Crystal record: Zr12AlIn5N6 (P-62m)

This crystal was derived from Zr2InN (P63/mmc) by replacing 16.7% of the In by Al in an ordered pattern.

Method
r2SCAN: meta-GGA DFT (VASP), gave the structure
HSE06: hybrid DFT (VASP), at the r2SCAN geometry
PBEsol: plane-wave DFT (VASP), relaxed for itself
PET-OMat-S: machine-learned potential, relaxed for itself

Computing times, on virtual CPUs of a shared AMD EPYC server
Method | k-points | One run
r2SCAN (VASP) | 7×7×2 | 3.7 min on 16 CPUs
PBEsol (VASP) | 7×7×2 | 3.6 min on 8 CPUs
SCAN+rVV10 (VASP) | 7×7×2 | 11 min on 12 CPUs
HSE06 (VASP) | 6×6×2 | 92 min on 16 CPUs
PET-OMat-S | n/a | under 1 s on 1 CPU
One run is the wall time to compute the 24-atom cell from scratch, at fixed geometry with those k-points, plus any analysis of its bands, orbitals and charges, which differs between methods. HSE06 (VASP) takes its exact exchange from every second k-point along each axis.

HSE06 tends to make a metal's bands too wide and its moments too large, so a GGA is often nearer to measurement. The density of states is a broadened average over interpolated bands, and can be 20% or more from the value at the Fermi level itself. The k-mesh alone can make changes of about 3% in the density of states, so its trend here is hardly resolved.

Structure
The crystal is hexagonal, P-62m (No. 189), with a = 5.681 Å, c = 14.860 Å. Its sites are N 6i (0, 0.3339, 0.2482); Zr 2e (0, 0, 0.3334), 4h (1/3, 2/3, 0.3327), 6i (0, 0.6695, 0.1632); Al 1a (0, 0, 0); In 2c (1/3, 2/3, 0), 3g (0, 0.6661, 1/2).

Stability
At 0 K, PET-OMat-S finds no imaginary vibration at the zone centre. Its r2SCAN energy of mixing from Zr2InN and Zr2AlN in the P63/mmc structure is +3 meV/atom.

Properties
Method | Formation energy (eV/atom) | Volume per atom (Å³) | Bulk modulus (GPa) | Density of states within 0.4 eV of E_F (states/eV per atom)
r2SCAN | −1.244 | 17.30 | n/a | 0.38
HSE06 | n/a | n/a | n/a | 0.30
PBEsol | −1.234 | 16.90 | n/a | 0.39
PET-OMat-S | −1.120 | 17.50 | 124 | n/a

It has no band gap in r2SCAN, and the states at the Fermi level are mainly Zr d. It has none in HSE06 either.